Crystal record: TiNb3Al4 (Pm)

TiNb3Al4 was built from TiAl (Pnma) by replacing 75% of the Ti by Nb in an ordered pattern.

Method
The geometry is from r2SCAN (our DFT code, 500 eV cutoff) under symmetry constraints. Values from the hybrid HSE06 (our DFT code), PBEsol (our DFT code) and the machine-learned potential PET-OMAD-S follow a separate relaxation.

Computing times, on virtual CPUs of a shared AMD EPYC server
Method | k-points | One run
r2SCAN (our DFT code) | 7×8×6 | 1.7 min on 1 CPU
PBEsol (our DFT code) | 7×8×6 | 64 s on 1 CPU
rSCAN (VASP) | 7×8×6 | not given
r2SCAN-L (VASP) | 7×8×6 | not given
HSE06 (our DFT code) | 6×7×5 | 71 s on 4 CPUs
PET-OMAD-S | n/a | under 1 s on 1 CPU
One run is the wall time to compute the 8-atom cell from scratch, at fixed geometry with those k-points, plus any analysis of its bands, orbitals and charges, which differs between methods.

HSE06 tends to make a metal's bands too wide and its moments too large, so a GGA is often nearer to measurement. The density of states is a broadened average over interpolated bands, and can be 20% or more from the value at the Fermi level itself.

Properties
Property | r2SCAN | HSE06 | PBEsol | PET-OMAD-S
Formation energy (eV/atom) | −0.341 | −0.367 | −0.287 | −0.281
Volume per atom (Å³) | 16.57 | 16.44 | 16.32 | 16.32
Bulk modulus (GPa) | n/a | n/a | 144 | 132
Density of states within 0.4 eV of E_F (states/eV per atom) | 0.58 | 0.44 | 0.64 | n/a
Shear modulus (GPa) | n/a | n/a | 68 | 62
Debye temperature from elasticity (K) | n/a | n/a | 458 | 439

It has no band gap in r2SCAN, and the states at the Fermi level are mainly Nb d and Ti d. It has none in HSE06 either.

Stability
At 0 K, r2SCAN finds no imaginary vibration at the zone centre.

Structure
The crystal is monoclinic, Pm (No. 6), with a = 5.237 Å, b = 4.607 Å, c = 5.496 Å, β = 90.1°. Its sites are Al 1a (0.590, 0, 0.118), 1b (0.404, 1/2, 0.881), 1b (0.912, 1/2, 0.623), 1a (0.092, 0, 0.377); Nb 1a (0.610, 0, 0.618), 1b (0.393, 1/2, 0.386), 1b (0.888, 1/2, 0.120); Ti 1a (0.109, 0, 0.877).